Triclinic NaAuCdSiS2Se2 from first principles

NaAuCdSiS2Se2 was derived from Ag2CdSiS2Se2 (C2) by replacing 50% of the Ag by Na in an ordered pattern, then replacing Ag by Au.

How was it computed?
Structure relaxed by r2SCAN in our DFT code. Also run on that structure: the hybrid HSE06 (our DFT code). Relaxed separately: PBEsol (our DFT code).

Computing times, on virtual CPUs of a shared Intel Xeon server
Method | k-points | One run
r2SCAN (our DFT code) | 5×5×5 | 4.6 min on 2 CPUs
PBEsol (our DFT code) | 5×5×5 | 2.5 min on 2 CPUs
TASK (VASP) | 5×5×5 | not given
r2SCAN+D3(BJ) (our DFT code) | 5×5×5 | 3.3 min on 2 CPUs
HSE06 (our DFT code) | 3×3×3 | 4.2 min on 1 CPU
HISS (our DFT code) | 3×3×3 | 4.5 min on 1 CPU
One run is the wall time to compute the 8-atom cell from scratch, at fixed geometry with those k-points, plus any analysis of its bands, orbitals and charges, which differs between methods.

The formation energy's elemental references include the S8 molecule.

Where are the atoms?
The crystal is triclinic (P1). Its primitive cell in POSCAR format:
NaAuCdSiS2Se2
1.0
6.8307 -3.1984 0.5336
6.6595 2.7822 0.4256
-2.1822 -0.0232 4.7105
Si S Se Na Au Cd
1 2 2 1 1 1
Direct
0.9465 0.0562 0.4982
0.8264 0.3755 0.3511
0.6809 0.1167 0.6469
0.2979 0.943 0.7721
0.1083 0.6714 0.1849
0.2749 0.2077 0.3288
0.8899 0.5982 0.7637
0.4546 0.5517 0.9544

Cd has 2 S at 2.54 to 2.66 and 2 Se at 2.62 to 2.69 Å; Si has 2 S at 2.09 to 2.16 and 2 Se at 2.29 to 2.35 Å.

What does the calculation predict?
Property | r2SCAN | HSE06 | PBEsol
Band gap (eV) | 1.86 | 2.40 | 1.40
Formation energy (eV/atom) | −0.684 | n/a | −0.543
Volume per atom (Å³) | 24.51 | n/a | 23.64
Mean static permittivity | 9.2 | n/a | 10.4
Harmonic-mean electron mass (m_e) | 0.301 | n/a | n/a

In r2SCAN the gap is indirect; the valence edge is mainly Se p and S p.

What is known of its stability?
At 0 K, r2SCAN finds no imaginary vibration at the zone centre.